Relaxed structures: CoNi4Ag3

Biaxial strain was applied to CoNi4Ag3 in the (100) plane. Positive strain is tensile. The atoms and the rest of the lattice relaxed, so that the only stress is the imposed one.

CoNi4Ag3 (P4mm), -1.5% biaxial strain in the (100) plane, spin-polarized, relaxed in PBEsol (VASP):
{"group": "Pmm2", "cell": {"a": 3.691, "b": 3.817, "c": 7.16}, "sites": [["Ag", "1b", 0, 0.5, 0.4864], ["Ag", "1c", 0.5, 0, 0.4893], ["Ag", "1d", 0.5, 0.5, 0.7705], ["Co", "1a", 0, 0, 0.2153], ["Ni", "1a", 0, 0, 0.7837], ["Ni", "1b", 0, 0.5, 0.017], ["Ni", "1c", 0.5, 0, 0.0161], ["Ni", "1d", 0.5, 0.5, 0.2217]]}

CoNi4Ag3 (P4mm), +1.5% biaxial strain in the (100) plane, spin-polarized, relaxed in PBEsol (VASP):
{"group": "Pmm2", "cell": {"a": 3.677, "b": 3.804, "c": 7.378}, "sites": [["Ag", "1b", 0, 0.5, 0.514], ["Ag", "1c", 0.5, 0, 0.5107], ["Ag", "1d", 0.5, 0.5, 0.2299], ["Co", "1a", 0, 0, 0.7848], ["Ni", "1a", 0, 0, 0.2148], ["Ni", "1b", 0, 0.5, 0.9831], ["Ni", "1c", 0.5, 0, 0.9838], ["Ni", "1d", 0.5, 0.5, 0.7789]]}

CoNi4Ag3 (P4mm), +3% biaxial strain in the (100) plane, spin-polarized, relaxed in PBEsol (VASP):
{"group": "Pmm2", "cell": {"a": 3.605, "b": 3.86, "c": 7.487}, "sites": [["Ag", "1b", 0, 0.5, 0.516], ["Ag", "1c", 0.5, 0, 0.5086], ["Ag", "1d", 0.5, 0.5, 0.2305], ["Co", "1a", 0, 0, 0.7845], ["Ni", "1a", 0, 0, 0.214], ["Ni", "1b", 0, 0.5, 0.983], ["Ni", "1c", 0.5, 0, 0.9843], ["Ni", "1d", 0.5, 0.5, 0.7792]]}

CoNi4Ag3 (P4mm), +3% biaxial strain in the (100) plane, other dimensions held, spin-polarized, relaxed in PBEsol (VASP):
{"group": "Pmm2", "cell": {"a": 3.747, "b": 3.86, "c": 7.487}, "sites": [["Ag", "1b", 0, 0.5, 0.5153], ["Ag", "1c", 0.5, 0, 0.5118], ["Ag", "1d", 0.5, 0.5, 0.2295], ["Co", "1a", 0, 0, 0.7879], ["Ni", "1a", 0, 0, 0.2095], ["Ni", "1b", 0, 0.5, 0.9822], ["Ni", "1c", 0.5, 0, 0.9827], ["Ni", "1d", 0.5, 0.5, 0.7809]]}
